Relaxed structures: Sn2GeSi

The amount of Sb in Sn2GeSi was varied, by putting it in place of one Si atom in cells of 32 and 16 atoms. In each cell the atoms and the lattice relaxed.

Sn2GeSi (I212121), relaxed in HSE06:
{"group": "I2_12_12_1", "cell": {"a": 6.048, "b": 6.06, "c": 12.069}, "sites": [["Ge", "4b", 0.25, 0.4695, 0.5], ["Si", "4c", 0, 0.25, 0.6155], ["Sn", "4a", 0.2181, 0, 0.75], ["Sn", "4c", 0, 0.25, 0.1177]]}

Sb substituting for Si in Sn2GeSi (I212121), 12.5% Sb, relaxed in r2SCAN:
32
Lattice="-6.1431 -6.134 0 -6.1306 6.1216 0 -6.1368 -0.0062 -12.1316" pbc="T T T"
Sn -7.678 0.199 -12.124
Sn -10.73 2.847 -12.124
Sn -12.275 -1.544 -10.47
Sb -15.341 1.516 -10.511
Si -9.204 1.523 -10.494
Sn -12.269 4.583 -10.546
Ge -10.531 0.007 -9.096
Ge -7.877 3.039 -9.096
Ge -7.752 -2.958 -8.961
Ge -10.656 6.004 -8.961
Si -9.216 -1.491 -7.661
Si -9.192 4.536 -7.661
Sn -12.231 1.502 -7.627
Sn -6.177 1.543 -7.627
Sn -10.742 -2.867 -6.073
Sn -13.808 -0.221 -6.073
Sn -7.685 -0.186 -6.016
Sn -10.723 3.231 -6.016
Sn -9.21 -4.605 -4.503
Si -12.275 -1.544 -4.44
Si -6.138 -1.538 -4.425
Sn -9.204 1.523 -4.404
Ge -7.499 -3.087 -3.074
Ge -4.777 0.011 -3.074
Ge -10.949 -0.016 -3.04
Ge -7.458 3.061 -3.04
Si -6.189 -4.622 -1.676
Sn -9.242 -1.586 -1.66
Sn -3.035 -1.49 -1.66
Si -6.088 1.546 -1.676
Sn -4.719 -3.138 -0.149
Sn -7.558 0.062 -0.149

Sb substituting for Si in Sn2GeSi (I212121), 12.5% Sb, relaxed in PBEsol:
32
Lattice="-6.1281 -6.1194 0 -6.1151 6.1065 0 -6.1216 -0.0065 -12.0725" pbc="T T T"
Sn -7.659 0.2 -12.065
Sn -10.703 2.837 -12.065
Sb -15.302 1.512 -10.462
Sn -12.238 4.572 -10.497
Sn -12.245 -1.541 -10.411
Si -9.181 1.518 -10.443
Ge -10.504 0.007 -9.051
Ge -7.857 3.03 -9.051
Ge -7.731 -2.954 -8.916
Ge -10.631 5.991 -8.916
Si -9.194 -1.489 -7.625
Sn -12.2 1.496 -7.588
Sn -6.162 1.541 -7.588
Si -9.168 4.526 -7.625
Sn -10.716 -2.857 -6.042
Sn -13.774 -0.225 -6.042
Sn -7.665 -0.191 -5.987
Sn -10.696 3.228 -5.987
Sn -9.187 -4.594 -4.479
Si -12.245 -1.541 -4.416
Si -6.123 -1.535 -4.401
Sn -9.181 1.518 -4.383
Ge -7.48 -3.08 -3.06
Ge -4.766 0.011 -3.06
Ge -10.922 -0.015 -3.026
Ge -7.44 3.052 -3.026
Si -6.174 -4.612 -1.667
Sn -9.221 -1.584 -1.657
Sn -3.026 -1.485 -1.657
Si -6.073 1.542 -1.667
Sn -4.708 -3.127 -0.15
Sn -7.538 0.058 -0.15

Sb substituting for Si in Sn2GeSi (I212121), 12.5% Sb, relaxed in HSE06:
32
Lattice="-6.1357 -6.1277 0 -6.112 6.104 0 -6.1238 -0.0119 -12.1366" pbc="T T T"
Sn -7.663 0.191 -12.129
Sn -10.703 2.832 -12.129
Sn -12.239 4.563 -10.556
Sn -12.251 -1.553 -10.472
Sb -15.307 1.499 -10.516
Si -9.183 1.511 -10.5
Ge -10.511 -0.003 -9.101
Ge -7.855 3.025 -9.101
Ge -7.733 -2.961 -8.972
Ge -10.632 5.983 -8.972
Si -9.196 -1.497 -7.661
Si -9.17 4.519 -7.661
Sn -12.2 1.49 -7.628
Sn -6.165 1.532 -7.628
Sn -10.723 -2.876 -6.079
Sn -13.779 -0.23 -6.079
Sn -7.671 -0.191 -6.018
Sn -10.695 3.213 -6.018
Sn -9.195 -4.605 -4.506
Si -12.251 -1.553 -4.448
Si -6.127 -1.541 -4.429
Sn -9.183 1.511 -4.403
Ge -7.49 -3.089 -3.077
Ge -4.764 0.007 -3.077
Ge -10.924 -0.028 -3.042
Ge -7.442 3.05 -3.042
Si -6.18 -4.62 -1.67
Sn -9.223 -1.592 -1.656
Sn -3.031 -1.49 -1.656
Si -6.073 1.538 -1.67
Sn -4.71 -3.136 -0.146
Sn -7.543 0.054 -0.146

Sb substituting for Si in Sn2GeSi (I212121), 25% Sb, relaxed in r2SCAN:
16
Lattice="-3.0699 3.0655 6.0868 3.0699 -3.0655 6.0868 6.2542 6.2454 0" pbc="T T T"
Sb 3.113 1.576 1.645
Sn 6.24 4.698 1.603
Ge 1.614 -0.111 3.134
Ge 4.611 3.263 3.134
Sn -0.05 1.532 4.478
Si 3.17 4.73 4.452
Sn 4.526 -0.035 5.947
Sn 1.699 3.186 5.947
Sn 7.776 3.363 6.114
Sn 4.704 6.034 6.114
Si 6.24 4.698 7.74
Sn 3.113 1.576 7.775
Ge 1.329 0 9.1
Ge 4.897 3.151 9.1
Si -0.014 1.486 10.539
Sn 3.205 4.685 10.565

Sb substituting for Si in Sn2GeSi (I212121), 25% Sb, relaxed in PBEsol:
16
Lattice="-3.0613 3.0565 6.0533 3.0613 -3.0565 6.0533 6.2376 6.2281 0" pbc="T T T"
Sb 3.104 1.571 1.636
Sn 6.223 4.685 1.592
Ge 1.611 -0.107 3.118
Ge 4.598 3.25 3.118
Si 3.158 4.716 4.428
Sn -0.053 1.529 4.452
Sn 4.513 -0.031 5.915
Sn 1.696 3.174 5.915
Sn 7.755 3.359 6.078
Sn 4.692 6.012 6.078
Sn 3.104 1.571 7.742
Si 6.223 4.685 7.698
Ge 1.324 0.001 9.048
Ge 4.885 3.142 9.048
Si -0.011 1.484 10.482
Sn 3.201 4.671 10.505
